CdGe2HfO5 (P3m1)

CdGe2HfO5 was derived from ZnGe2SnO5 (P3m1; itself made from Ge2Sb2Te5 by substitution) by replacing Sn by Hf, then replacing Zn by Cd.

How was it computed?
We optimised the atoms and lattice with plane-wave rVV10 in our DFT code, keeping the symmetry. We then ran the hybrid HSE06@PBE (GPAW) and LAK (VASP) on the result.

Computing times, on virtual CPUs of a shared Intel Xeon (Granite Rapids) server
Method | k-points | One run
rVV10 (our DFT code) | 10×10×2 | 63 s on 1 CPU
LAK (VASP) | 10×10×2 | not given
HSE06@PBE (GPAW) | 6×6×1 | not given
One run is the wall time to compute the 9-atom cell from scratch, at fixed geometry with those k-points, plus any analysis of its bands, orbitals and charges, which differs between methods.

A machine-learned potential finds that this structure, once disturbed, distorts and gains at least 169 meV per atom. The geometry comes from the rVV10 functional, which tends to make lattice constants too large, by up to about 3%.

What does the calculation predict?
Property | Method and value
Band gap (eV) | rVV10 gives 0.19, HSE06@PBE gives 1.49, LAK gives 0.41
Formation energy (eV/atom) | rVV10 gives −1.694
Volume per atom (Å³) | rVV10 gives 15.10

Where are the atoms?
data_CdGe2HfO5
_symmetry_space_group_name_H-M 'P3m1'
_symmetry_Int_Tables_number 156
_cell_length_a 3.348
_cell_length_b 3.348
_cell_length_c 13.999
_cell_angle_alpha 90
_cell_angle_beta 90
_cell_angle_gamma 120
loop_
_atom_site_label
_atom_site_fract_x
_atom_site_fract_y
_atom_site_fract_z
O1 0 0 0.0325
O2 0.6667 0.3333 0.7924
O3 0.3333 0.6667 0.2743
O4 0.3333 0.6667 0.5666
O5 0.6667 0.3333 0.4065
Cd1 0 0 0.6254
Ge1 0.3333 0.6667 0.8562
Ge2 0.6667 0.3333 0.0961
Hf1 0 0 0.3499

Hf has 6 O at 2.09 to 2.20 Å; Cd has 3 O at 2.10 Å; Ge has 3 O at 2.13 Å.